Computed properties of NaAuO2 (P-3m1)

This crystal was modelled from AgAuO2 (P-3m1; itself made from ScAgSe2 by substitution) by replacing Ag by Na.

We optimised the atoms and lattice with plane-wave PBEsol in VASP, keeping the symmetry. For comparison we relaxed it with the machine-learned potential MACE-MPA-0.

Computing times, on virtual CPUs of a shared server
Method | k-points | One run
PBEsol (VASP) | 13×13×7 | 2.7 min on 1 CPU
MACE-MPA-0 | n/a | under 1 s on 1 CPU
One run is the wall time to compute the 4-atom cell from scratch, at fixed geometry with those k-points, plus any analysis of its bands, orbitals and charges, which differs between methods.

A machine-learned potential finds that this structure, once disturbed, distorts and gains at least 425 meV per atom. The density of states is a broadened average over interpolated bands, and can be 20% or more from the value at the Fermi level itself. The Fermi velocity is from interpolated bands, which at times puts it 10 to 20% too low.

{"space_group": "P-3m1 (No. 164)", "abc_angstrom": [3.361, 3.361, 5.512], "angles": [90, 90, 120], "sites": [["O", "2d", 0.3333, 0.6667, 0.1863], ["Na", "1b", 0, 0, 0.5], ["Au", "1a", 0, 0, 0]]}

Formation energy (eV/atom): PBEsol gives −0.430, MACE-MPA-0 gives −0.544
Volume per atom (Å³): PBEsol gives 13.48, MACE-MPA-0 gives 13.58
Density of states at E_F (states/eV per atom): PBEsol gives 0.64
Mean Fermi velocity (10⁵ m/s): PBEsol gives 2.1

It has no band gap in PBEsol, and the states at the Fermi level are mainly Au d and O p.

At 0 K, MACE-MPA-0 finds it unstable, with imaginary vibration at the zone centre (down to 274i cm⁻¹).